Relaxed structures: MnBi2Te4

One point defect at a time was put into strained MnBi2Te4: Mn vacancy; Te vacancy (3-fold site). The perfect cell has 28 atoms. Its lattice was held, and the atoms relaxed.

MnBi2Te4 (R-3m), under +3% of biaxial strain in the (0001) plane, spin-polarized, relaxed in rev-vdW-DF2 (VASP):
{"group": "R-3m", "cell": {"a": 4.448, "c": 39.656}, "sites": [["Bi", "6c", 0, 0, 0.4231], ["Mn", "3a", 0, 0, 0], ["Te", "6c", 0, 0, 0.1327], ["Te", "6c", 0, 0, 0.2965]]}

A neutral Mn vacancy in MnBi2Te4 (R-3m), under +3% of biaxial strain in the (0001) plane, 28-atom cell, spin-polarized, relaxed in rev-vdW-DF2 (VASP):
{"group": "R-3m", "cell": {"a": 8.895, "c": 39.656}, "sites": [["Bi", "6c", 0, 0, 0.4176], ["Bi", "18h", 0.0007, 0.5004, 0.4238], ["Mn", "9e", 0, 0.5, 0], ["Te", "6c", 0, 0, 0.1338], ["Te", "6c", 0, 0, 0.2951], ["Te", "18h", 0.0013, 0.5007, 0.8678], ["Te", "18h", 0.0169, 0.5085, 0.2982]]}

A neutral Te vacancy (3-fold site) in MnBi2Te4 (R-3m), under +3% of biaxial strain in the (0001) plane, 28-atom cell, spin-polarized, relaxed in rev-vdW-DF2 (VASP):
27
Lattice="-8.8954 0 0 4.4477 -7.7036 0 4.4477 -2.5679 13.2187" pbc="T T T"
Mn 0.079 -7.673 0
Mn 4.339 -7.673 0
Mn 2.209 -3.819 0.031
Mn -2.239 -3.942 0.062
Te -2.239 -6.473 1.436
Te 2.209 -6.38 1.505
Te -4.399 -2.534 1.453
Te -0.079 -2.534 1.453
Bi -4.454 -5.125 3.58
Bi -0.024 -5.125 3.58
Bi -6.687 -1.256 3.607
Bi -2.239 -1.271 3.632
Te -0.054 -7.666 5.313
Te 4.471 -7.666 5.313
Te -2.239 -3.861 5.297
Te 2.209 -3.854 5.278
Te 2.209 -6.337 8.031
Te -4.425 -2.609 8.01
Te -0.053 -2.609 8.01
Bi 2.209 -8.858 9.633
Bi -0.414 -5.232 9.566
Bi 4.831 -5.232 9.566
Bi 6.656 -9.167 9.724
Te 2.209 -3.736 11.69
Te -0.012 -7.653 11.775
Te 4.429 -7.653 11.775
Te -2.239 -3.891 11.763
